Relaxed structures: Si4C3Ge

A uniaxial stress strained Si4C3Ge along [110]. Positive strain is tensile. The atoms and the rest of the lattice relaxed, so that the only stress is the imposed one.

Si4C3Ge (I-42m), relaxed in vdW-DF3-opt2 (Quantum ESPRESSO):
{"group": "I-42m", "cell": {"a": 4.679, "c": 9.242}, "sites": [["C", "2a", 0, 0, 0], ["C", "4d", 0, 0.5, 0.25], ["Ge", "2b", 0, 0, 0.5], ["Si", "8i", 0.2186, 0.2186, 0.8638]]}

Si4C3Ge (I-42m), -0.5% uniaxial strain along [110], relaxed in HSE06 (VASP):
{"group": "Fmm2", "cell": {"a": 6.553, "b": 6.585, "c": 9.214}, "sites": [["C", "4a", 0, 0, 0.0002], ["C", "8b", 0.25, 0.25, 0.25], ["Ge", "4a", 0, 0, 0.5003], ["Si", "8c", 0, 0.2184, 0.1362], ["Si", "8d", 0.2184, 0, 0.8635]]}

Si4C3Ge (I-42m), -0.5% uniaxial strain along [110], relaxed in PBEsol (VASP):
{"group": "Fmm2", "cell": {"a": 6.562, "b": 6.595, "c": 9.216}, "sites": [["C", "4a", 0, 0, 0.0002], ["C", "8b", 0.25, 0.25, 0.2501], ["Ge", "4a", 0, 0, 0.5003], ["Si", "8c", 0, 0.2177, 0.1366], ["Si", "8d", 0.2177, 0, 0.863]]}

Si4C3Ge (I-42m), -0.5% uniaxial strain along [110], relaxed in r2SCAN (VASP):
{"group": "Fmm2", "cell": {"a": 6.564, "b": 6.596, "c": 9.242}, "sites": [["C", "4a", 0, 0, 0.0002], ["C", "8b", 0.25, 0.25, 0.25], ["Ge", "4a", 0, 0, 0.5003], ["Si", "8c", 0, 0.2189, 0.1359], ["Si", "8d", 0.2189, 0, 0.8638]]}

Si4C3Ge (I-42m), -0.5% uniaxial strain along [110], relaxed in vdW-DF3-opt2 (Quantum ESPRESSO):
{"group": "Fmm2", "cell": {"a": 6.585, "b": 6.617, "c": 9.26}, "sites": [["C", "4a", 0, 0, 0.0002], ["C", "8b", 0.25, 0.25, 0.25], ["Ge", "4a", 0, 0, 0.5003], ["Si", "8c", 0, 0.2185, 0.1361], ["Si", "8d", 0.2185, 0, 0.8636]]}

Si4C3Ge (I-42m), +0.5% uniaxial strain along [110], relaxed in HSE06 (VASP):
{"group": "Fmm2", "cell": {"a": 6.586, "b": 6.618, "c": 9.181}, "sites": [["C", "4a", 0, 0, 0.0002], ["C", "8b", 0.25, 0.25, 0.25], ["Ge", "4a", 0, 0, 0.5003], ["Si", "8c", 0, 0.2185, 0.1362], ["Si", "8d", 0.2185, 0, 0.8635]]}

Si4C3Ge (I-42m), +0.5% uniaxial strain along [110], relaxed in PBEsol (VASP):
{"group": "Fmm2", "cell": {"a": 6.595, "b": 6.628, "c": 9.18}, "sites": [["C", "4a", 0, 0, 0.0002], ["C", "8b", 0.25, 0.25, 0.2501], ["Ge", "4a", 0, 0, 0.5003], ["Si", "8c", 0, 0.2178, 0.1366], ["Si", "8d", 0.2178, 0, 0.8631]]}

Si4C3Ge (I-42m), +0.5% uniaxial strain along [110], relaxed in r2SCAN (VASP):
{"group": "Fmm2", "cell": {"a": 6.597, "b": 6.63, "c": 9.21}, "sites": [["C", "4a", 0, 0, 0.0002], ["C", "8b", 0.25, 0.25, 0.25], ["Ge", "4a", 0, 0, 0.5003], ["Si", "8c", 0, 0.219, 0.1359], ["Si", "8d", 0.219, 0, 0.8639]]}

Si4C3Ge (I-42m), +0.5% uniaxial strain along [110], relaxed in vdW-DF3-opt2 (Quantum ESPRESSO):
{"group": "Fmm2", "cell": {"a": 6.618, "b": 6.651, "c": 9.225}, "sites": [["C", "4a", 0, 0, 0.0002], ["C", "8b", 0.25, 0.25, 0.25], ["Ge", "4a", 0, 0, 0.5003], ["Si", "8c", 0, 0.2186, 0.1361], ["Si", "8d", 0.2186, 0, 0.8636]]}

Si4C3Ge (I-42m), +1% uniaxial strain along [110], relaxed in HSE06 (VASP):
{"group": "Fmm2", "cell": {"a": 6.586, "b": 6.651, "c": 9.164}, "sites": [["C", "4a", 0, 0, 0.0003], ["C", "8b", 0.25, 0.25, 0.25], ["Ge", "4a", 0, 0, 0.5006], ["Si", "8c", 0, 0.2185, 0.1361], ["Si", "8d", 0.2185, 0, 0.8634]]}

Si4C3Ge (I-42m), +1% uniaxial strain along [110], relaxed in PBEsol (VASP):
{"group": "Fmm2", "cell": {"a": 6.596, "b": 6.661, "c": 9.162}, "sites": [["C", "4a", 0, 0, 0.0004], ["C", "8b", 0.25, 0.25, 0.2501], ["Ge", "4a", 0, 0, 0.5006], ["Si", "8c", 0, 0.2179, 0.1365], ["Si", "8d", 0.2178, 0, 0.8629]]}

Si4C3Ge (I-42m), +1% uniaxial strain along [110], relaxed in r2SCAN (VASP):
{"group": "Fmm2", "cell": {"a": 6.597, "b": 6.663, "c": 9.194}, "sites": [["C", "4a", 0, 0, 0.0004], ["C", "8b", 0.25, 0.25, 0.25], ["Ge", "4a", 0, 0, 0.5005], ["Si", "8c", 0, 0.2191, 0.1358], ["Si", "8d", 0.219, 0, 0.8638]]}

Si4C3Ge (I-42m), +1% uniaxial strain along [110], relaxed in vdW-DF3-opt2 (Quantum ESPRESSO):
{"group": "Fmm2", "cell": {"a": 6.619, "b": 6.684, "c": 9.208}, "sites": [["C", "4a", 0, 0, 0.0004], ["C", "8b", 0.25, 0.25, 0.25], ["Ge", "4a", 0, 0, 0.5006], ["Si", "8c", 0, 0.2187, 0.136], ["Si", "8d", 0.2186, 0, 0.8635]]}

Si4C3Ge (I-42m), +1% uniaxial strain along [110], other dimensions held, relaxed in HSE06 (VASP):
{"group": "Fmm2", "cell": {"a": 6.585, "b": 6.651, "c": 9.197}, "sites": [["C", "4a", 0, 0, 0.0004], ["C", "8b", 0.25, 0.25, 0.25], ["Ge", "4a", 0, 0, 0.5006], ["Si", "8c", 0, 0.2186, 0.136], ["Si", "8d", 0.2186, 0, 0.8635]]}

Si4C3Ge (I-42m), +1% uniaxial strain along [110], other dimensions held, relaxed in PBEsol (VASP):
{"group": "Fmm2", "cell": {"a": 6.595, "b": 6.661, "c": 9.198}, "sites": [["C", "4a", 0, 0, 0.0004], ["C", "8b", 0.25, 0.25, 0.2501], ["Ge", "4a", 0, 0, 0.5006], ["Si", "8c", 0, 0.2179, 0.1364], ["Si", "8d", 0.2179, 0, 0.863]]}

Si4C3Ge (I-42m), +1% uniaxial strain along [110], other dimensions held, relaxed in r2SCAN (VASP):
{"group": "Fmm2", "cell": {"a": 6.597, "b": 6.663, "c": 9.226}, "sites": [["C", "4a", 0, 0, 0.0004], ["C", "8b", 0.25, 0.25, 0.25], ["Ge", "4a", 0, 0, 0.5005], ["Si", "8c", 0, 0.2191, 0.1357], ["Si", "8d", 0.219, 0, 0.8638]]}

Si4C3Ge (I-42m), +1% uniaxial strain along [110], other dimensions held, relaxed in vdW-DF3-opt2 (Quantum ESPRESSO):
{"group": "Fmm2", "cell": {"a": 6.618, "b": 6.684, "c": 9.242}, "sites": [["C", "4a", 0, 0, 0.0004], ["C", "8b", 0.25, 0.25, 0.25], ["Ge", "4a", 0, 0, 0.5006], ["Si", "8c", 0, 0.2187, 0.1359], ["Si", "8d", 0.2187, 0, 0.8636]]}
